MgBiSeS (R3m)

This crystal was modelled from CaYSeS (R3m) by replacing Y by Bi, then replacing Ca by Mg.

r2SCAN: meta-GGA DFT (VASP), gave the structure
HSE06: hybrid DFT (VASP), at the r2SCAN geometry
PBEsol: plane-wave DFT (VASP), relaxed for itself
PET-OMat-S: machine-learned potential, relaxed for itself

Computing times, on virtual CPUs of a shared Intel Xeon server
Method | k-points | One run
r2SCAN (VASP) | 9×9×9 | 2.6 min on 1 CPU
PBEsol (VASP) | 9×9×9 | 58 s on 1 CPU
TPSS (VASP) | 9×9×9 | 3.6 min on 1 CPU
mBEEF (VASP) | 9×9×9 | 2.6 min on 1 CPU
HSE06 (VASP) | 8×8×8 | 5.8 min on 16 CPUs
PET-OMat-S | n/a | under 1 s on 1 CPU
One run is the wall time to compute the 4-atom cell from scratch, at fixed geometry with those k-points, plus any analysis of its bands, orbitals and charges, which differs between methods. HSE06 (VASP) takes its exact exchange from every second k-point along each axis.

The cell's proportions changed by 37% as it relaxed. A machine-learned potential finds that this structure, once disturbed, distorts and gains at least 96 meV per atom. The formation energy's elemental references include the S8 molecule. The Fermi velocity is from interpolated bands, which at times puts it 10 to 20% too low. HSE06 tends to make a metal's bands too wide and its moments too large, so a GGA is often nearer to measurement. The density of states is a broadened average over interpolated bands, and can be 20% or more from the value at the Fermi level itself.

Formation energy (eV/atom): r2SCAN gives −0.697, PBEsol gives −0.645, PET-OMat-S gives −0.606
Volume per atom (Å³): r2SCAN gives 23.00, PBEsol gives 22.31, PET-OMat-S gives 23.35
Density of states at E_F (states/eV per atom): r2SCAN gives 0.32, HSE06 gives 0.25, PBEsol gives 0.34
Mean Fermi velocity (10⁵ m/s): r2SCAN gives 5.8, HSE06 gives 7.2, PBEsol gives 5.9

It has no band gap in r2SCAN, and the states at the Fermi level are mainly Bi p and Se p. It has none in HSE06 either.

At 0 K, PET-OMat-S finds it unstable against strain.

data_MgBiSeS
_symmetry_space_group_name_H-M 'R3m'
_symmetry_Int_Tables_number 160
_cell_length_a 3.805
_cell_length_b 3.805
_cell_length_c 22.02
_cell_angle_alpha 90
_cell_angle_beta 90
_cell_angle_gamma 120
loop_
_atom_site_label
_atom_site_fract_x
_atom_site_fract_y
_atom_site_fract_z
S1 0 0 0.7252
Mg1 0 0 0.0036
Se1 0 0 0.2557
Bi1 0 0 0.4968